Computed properties of LaRuGa5 (P4/mmm)

This crystal was built from LaRhGa5 (P4/mmm) by replacing Rh by Ru.

We optimised the atoms and lattice with plane-wave PBEsol, keeping the symmetry. For comparison we relaxed it with the machine-learned potential PET-OMAD-S and r2SCAN.

Computing times, on virtual CPUs of a shared Intel Xeon server
Method | k-points | One run
PBEsol | 8×8×5 | 38 s on 1 CPU
r2SCAN | 8×8×5 | 45 s on 1 CPU
PET-OMAD-S | n/a | under 1 s on 1 CPU
PBEsol+DMFT (w2dynamics) | 8×8×6 | not given
One run is the wall time to compute the 7-atom cell from scratch, at fixed geometry with those k-points, plus any analysis of its bands, orbitals and charges, which differs between methods. DMFT's k-points and times are for primitive cells, which can have fewer atoms, and one run covers its bands and all the iterations of its loop.

The resistivity is only the part that phonons cause in a perfect, ordered crystal, by the Boltzmann equation with harmonic phonons and no thermal expansion. In tests, half of 74 compounds measured 1.1 to 2 times r2SCAN's value, or 1.2 to 2.1 times PBEsol's, in part from their defects. A quarter measured more, carbides often several times as much, and a few about a third less than was computed. The mean over directions is the inverse of the mean conductivity, and is near a polycrystal's value.

The crystal is tetragonal (P4/mmm). Its primitive cell in extended XYZ format, in Å:
7
Lattice="4.3577 0 0 0 4.3577 0 0 0 7.0104" pbc="T T T"
Ga 2.179 2.179 0
Ga 0 2.179 2.191
Ga 0 2.179 4.819
Ga 2.179 0 2.191
Ga 2.179 0 4.819
Ru 0 0 3.505
La 0 0 0

Property | Method and value
Formation energy (eV/atom) | PBEsol gives −0.473, PET-OMAD-S gives −0.477, r2SCAN gives −0.482
Volume per atom (Å³) | PBEsol gives 19.02, PET-OMAD-S gives 18.83, r2SCAN gives 19.51
Resistivity from phonons at 300 K (mean over directions), in μΩ cm | PBEsol gives 21.6, r2SCAN gives 28.7
Bulk modulus (GPa) | PBEsol gives 92, PET-OMAD-S gives 88

It has no band gap in PBEsol, and the states at the Fermi level are mainly Ga p and Ru d. Dynamical mean-field theory (PBEsol+DMFT in w2dynamics; U = 4.7 eV and J = 0.62 eV on Ru d; no 4f states) describes the paramagnet at 600 K. Such results depend on U and J. The paramagnet is a Fermi liquid. It has a mass enhancement of 1.1 and no large unscreened d moment.

At 0 K, PBEsol finds no imaginary vibration in a supercell of 126 atoms, though PET-OMAD-S finds it unstable, with imaginary vibration in a supercell of 56 atoms (down to 26i cm⁻¹).